Crystal record: PbPt2S2Te (P-4m2)

The starting structure is that of PtS (P4_2/mmc), with 1/3 of the S replaced by Te and 1/3 of the Pt replaced by Pb in one ordered arrangement.

We optimised the atoms and lattice with plane-wave PBE in VASP, keeping the symmetry. For comparison we relaxed it with the machine-learned potential PET-OMAD-S.

Computing times, on virtual CPUs of a shared server
Method | k-points | One run
PBE (VASP) | 9×9×2 | 3.7 min on 2 CPUs
PET-OMAD-S | n/a | under 1 s on 1 CPU
One run is the wall time to compute the 12-atom cell from scratch, at fixed geometry with those k-points, plus any analysis of its bands, orbitals and charges, which differs between methods.

The density of states is a broadened average over interpolated bands, and can be 20% or more from the value at the Fermi level itself. The orbitals' densities at the program's own Fermi level add up to more than the PBE density of states. Two such values in three are over 10% too low, and some by half. The formation energy's elemental references include the S8 molecule.

The crystal is tetragonal (P-4m2). Its primitive cell in JSON:
{"lattice_angstrom": [[0.0, 0.0, 3.6202], [-3.6202, 0.0, 0.0], [0.0, -22.9878, 0.0]], "species": ["S", "S", "S", "S", "Te", "Te", "Pt", "Pt", "Pt", "Pt", "Pb", "Pb"], "fractional": [[0.0, 0.0, 0.0], [0.0, 0.0, 0.3697], [0.0, 0.0, 0.6303], [0.0, 0.0, 0.5], [0.0, 0.0, 0.7758], [0.0, 0.0, 0.2242], [0.0, 0.5, 0.6964], [0.5, 0.0, 0.3036], [0.5, 0.0, 0.565], [0.0, 0.5, 0.435], [0.5, 0.0, 0.9118], [0.0, 0.5, 0.0882]]}

Property | Method and value
Formation energy (eV/atom) | PBE gives −0.262, PET-OMAD-S gives −0.257
Volume per atom (Å³) | PBE gives 25.11, PET-OMAD-S gives 23.92
Bulk modulus (GPa) | PET-OMAD-S gives 52
Density of states within 0.4 eV of E_F (states/eV per atom) | PBE gives 0.27

It has no band gap in PBE, and the states at the Fermi level are mainly Pt d and Pb p.

At 0 K, PET-OMAD-S finds a vibration that is very soft or unstable.